Relaxed structures: YPd2Sn

Hydrostatic pressure was applied to YPd2Sn. The atoms and the lattice relaxed at each pressure.

YPd2Sn (Fm-3m), relaxed in SOGGA (VASP):
{"group": "Fm-3m", "cell": {"a": 6.67}, "sites": [["Pd", "8c", 0.25, 0.25, 0.25], ["Sn", "4b", 0, 0, 0.5], ["Y", "4a", 0, 0, 0]]}

YPd2Sn (Fm-3m), relaxed in AM05 (VASP):
{"group": "Fm-3m", "cell": {"a": 6.691}, "sites": [["Pd", "8c", 0.25, 0.25, 0.25], ["Sn", "4b", 0, 0, 0.5], ["Y", "4a", 0, 0, 0]]}

YPd2Sn (Fm-3m), relaxed in HSE06 (our DFT code):
{"group": "Fm-3m", "cell": {"a": 6.753}, "sites": [["Pd", "8c", 0.25, 0.25, 0.25], ["Sn", "4b", 0, 0, 0.5], ["Y", "4a", 0, 0, 0]]}

YPd2Sn (Fm-3m), relaxed in HSEsol (our DFT code):
{"group": "Fm-3m", "cell": {"a": 6.684}, "sites": [["Pd", "8c", 0.25, 0.25, 0.25], ["Sn", "4b", 0, 0, 0.5], ["Y", "4a", 0, 0, 0]]}

YPd2Sn (Fm-3m), at 2.5 GPa, relaxed in r2SCAN (our DFT code):
{"group": "Fm-3m", "cell": {"a": 6.707}, "sites": [["Pd", "8c", 0.25, 0.25, 0.25], ["Sn", "4b", 0, 0, 0.5], ["Y", "4a", 0, 0, 0]]}

YPd2Sn (Fm-3m), at 2.5 GPa, relaxed in PBEsol (our DFT code):
{"group": "Fm-3m", "cell": {"a": 6.652}, "sites": [["Pd", "8c", 0.25, 0.25, 0.25], ["Sn", "4b", 0, 0, 0.5], ["Y", "4a", 0, 0, 0]]}

YPd2Sn (Fm-3m), at 2.5 GPa, relaxed in SOGGA (VASP):
{"group": "Fm-3m", "cell": {"a": 6.629}, "sites": [["Pd", "8c", 0.25, 0.25, 0.25], ["Sn", "4b", 0, 0, 0.5], ["Y", "4a", 0, 0, 0]]}

YPd2Sn (Fm-3m), at 2.5 GPa, relaxed in AM05 (VASP):
{"group": "Fm-3m", "cell": {"a": 6.648}, "sites": [["Pd", "8c", 0.25, 0.25, 0.25], ["Sn", "4b", 0, 0, 0.5], ["Y", "4a", 0, 0, 0]]}

YPd2Sn (Fm-3m), at 2.5 GPa, relaxed in r2SCAN+SOC (our DFT code):
{"group": "Fm-3m", "cell": {"a": 6.706}, "sites": [["Pd", "8c", 0.25, 0.25, 0.25], ["Sn", "4b", 0, 0, 0.5], ["Y", "4a", 0, 0, 0]]}

YPd2Sn (Fm-3m), at 2.5 GPa, relaxed in HSE06 (our DFT code):
{"group": "Fm-3m", "cell": {"a": 6.707}, "sites": [["Pd", "8c", 0.25, 0.25, 0.25], ["Sn", "4b", 0, 0, 0.5], ["Y", "4a", 0, 0, 0]]}

YPd2Sn (Fm-3m), at 2.5 GPa, relaxed in HSEsol (our DFT code):
{"group": "Fm-3m", "cell": {"a": 6.643}, "sites": [["Pd", "8c", 0.25, 0.25, 0.25], ["Sn", "4b", 0, 0, 0.5], ["Y", "4a", 0, 0, 0]]}

YPd2Sn (Fm-3m), at 5 GPa, relaxed in r2SCAN (our DFT code):
{"group": "Fm-3m", "cell": {"a": 6.667}, "sites": [["Pd", "8c", 0.25, 0.25, 0.25], ["Sn", "4b", 0, 0, 0.5], ["Y", "4a", 0, 0, 0]]}

YPd2Sn (Fm-3m), at 5 GPa, relaxed in PBEsol (our DFT code):
{"group": "Fm-3m", "cell": {"a": 6.613}, "sites": [["Pd", "8c", 0.25, 0.25, 0.25], ["Sn", "4b", 0, 0, 0.5], ["Y", "4a", 0, 0, 0]]}

YPd2Sn (Fm-3m), at 5 GPa, relaxed in SOGGA (VASP):
{"group": "Fm-3m", "cell": {"a": 6.591}, "sites": [["Pd", "8c", 0.25, 0.25, 0.25], ["Sn", "4b", 0, 0, 0.5], ["Y", "4a", 0, 0, 0]]}

YPd2Sn (Fm-3m), at 5 GPa, relaxed in AM05 (VASP):
{"group": "Fm-3m", "cell": {"a": 6.609}, "sites": [["Pd", "8c", 0.25, 0.25, 0.25], ["Sn", "4b", 0, 0, 0.5], ["Y", "4a", 0, 0, 0]]}

YPd2Sn (Fm-3m), at 5 GPa, relaxed in r2SCAN+SOC (our DFT code):
{"group": "Fm-3m", "cell": {"a": 6.666}, "sites": [["Pd", "8c", 0.25, 0.25, 0.25], ["Sn", "4b", 0, 0, 0.5], ["Y", "4a", 0, 0, 0]]}

YPd2Sn (Fm-3m), at 5 GPa, relaxed in HSE06 (our DFT code):
{"group": "Fm-3m", "cell": {"a": 6.666}, "sites": [["Pd", "8c", 0.25, 0.25, 0.25], ["Sn", "4b", 0, 0, 0.5], ["Y", "4a", 0, 0, 0]]}

YPd2Sn (Fm-3m), at 5 GPa, relaxed in HSEsol (our DFT code):
{"group": "Fm-3m", "cell": {"a": 6.605}, "sites": [["Pd", "8c", 0.25, 0.25, 0.25], ["Sn", "4b", 0, 0, 0.5], ["Y", "4a", 0, 0, 0]]}

YPd2Sn (Fm-3m), at 7.5 GPa, relaxed in r2SCAN (our DFT code):
{"group": "Fm-3m", "cell": {"a": 6.63}, "sites": [["Pd", "8c", 0.25, 0.25, 0.25], ["Sn", "4b", 0, 0, 0.5], ["Y", "4a", 0, 0, 0]]}

YPd2Sn (Fm-3m), at 7.5 GPa, relaxed in PBEsol (our DFT code):
{"group": "Fm-3m", "cell": {"a": 6.578}, "sites": [["Pd", "8c", 0.25, 0.25, 0.25], ["Sn", "4b", 0, 0, 0.5], ["Y", "4a", 0, 0, 0]]}

YPd2Sn (Fm-3m), at 7.5 GPa, relaxed in SOGGA (VASP):
{"group": "Fm-3m", "cell": {"a": 6.557}, "sites": [["Pd", "8c", 0.25, 0.25, 0.25], ["Sn", "4b", 0, 0, 0.5], ["Y", "4a", 0, 0, 0]]}

YPd2Sn (Fm-3m), at 7.5 GPa, relaxed in AM05 (VASP):
{"group": "Fm-3m", "cell": {"a": 6.573}, "sites": [["Pd", "8c", 0.25, 0.25, 0.25], ["Sn", "4b", 0, 0, 0.5], ["Y", "4a", 0, 0, 0]]}

YPd2Sn (Fm-3m), at 7.5 GPa, relaxed in r2SCAN+SOC (our DFT code):
{"group": "Fm-3m", "cell": {"a": 6.628}, "sites": [["Pd", "8c", 0.25, 0.25, 0.25], ["Sn", "4b", 0, 0, 0.5], ["Y", "4a", 0, 0, 0]]}

YPd2Sn (Fm-3m), at 7.5 GPa, relaxed in HSE06 (our DFT code):
{"group": "Fm-3m", "cell": {"a": 6.628}, "sites": [["Pd", "8c", 0.25, 0.25, 0.25], ["Sn", "4b", 0, 0, 0.5], ["Y", "4a", 0, 0, 0]]}

YPd2Sn (Fm-3m), at 7.5 GPa, relaxed in HSEsol (our DFT code):
{"group": "Fm-3m", "cell": {"a": 6.571}, "sites": [["Pd", "8c", 0.25, 0.25, 0.25], ["Sn", "4b", 0, 0, 0.5], ["Y", "4a", 0, 0, 0]]}

YPd2Sn (Fm-3m), at 10 GPa, relaxed in r2SCAN (our DFT code):
{"group": "Fm-3m", "cell": {"a": 6.595}, "sites": [["Pd", "8c", 0.25, 0.25, 0.25], ["Sn", "4b", 0, 0, 0.5], ["Y", "4a", 0, 0, 0]]}

YPd2Sn (Fm-3m), at 10 GPa, relaxed in PBEsol (our DFT code):
{"group": "Fm-3m", "cell": {"a": 6.545}, "sites": [["Pd", "8c", 0.25, 0.25, 0.25], ["Sn", "4b", 0, 0, 0.5], ["Y", "4a", 0, 0, 0]]}

YPd2Sn (Fm-3m), at 10 GPa, relaxed in SOGGA (VASP):
{"group": "Fm-3m", "cell": {"a": 6.525}, "sites": [["Pd", "8c", 0.25, 0.25, 0.25], ["Sn", "4b", 0, 0, 0.5], ["Y", "4a", 0, 0, 0]]}

YPd2Sn (Fm-3m), at 10 GPa, relaxed in AM05 (VASP):
{"group": "Fm-3m", "cell": {"a": 6.54}, "sites": [["Pd", "8c", 0.25, 0.25, 0.25], ["Sn", "4b", 0, 0, 0.5], ["Y", "4a", 0, 0, 0]]}

YPd2Sn (Fm-3m), at 10 GPa, relaxed in r2SCAN+SOC (our DFT code):
{"group": "Fm-3m", "cell": {"a": 6.594}, "sites": [["Pd", "8c", 0.25, 0.25, 0.25], ["Sn", "4b", 0, 0, 0.5], ["Y", "4a", 0, 0, 0]]}

YPd2Sn (Fm-3m), at 10 GPa, relaxed in HSE06 (our DFT code):
{"group": "Fm-3m", "cell": {"a": 6.593}, "sites": [["Pd", "8c", 0.25, 0.25, 0.25], ["Sn", "4b", 0, 0, 0.5], ["Y", "4a", 0, 0, 0]]}

YPd2Sn (Fm-3m), at 10 GPa, relaxed in HSEsol (our DFT code):
{"group": "Fm-3m", "cell": {"a": 6.538}, "sites": [["Pd", "8c", 0.25, 0.25, 0.25], ["Sn", "4b", 0, 0, 0.5], ["Y", "4a", 0, 0, 0]]}
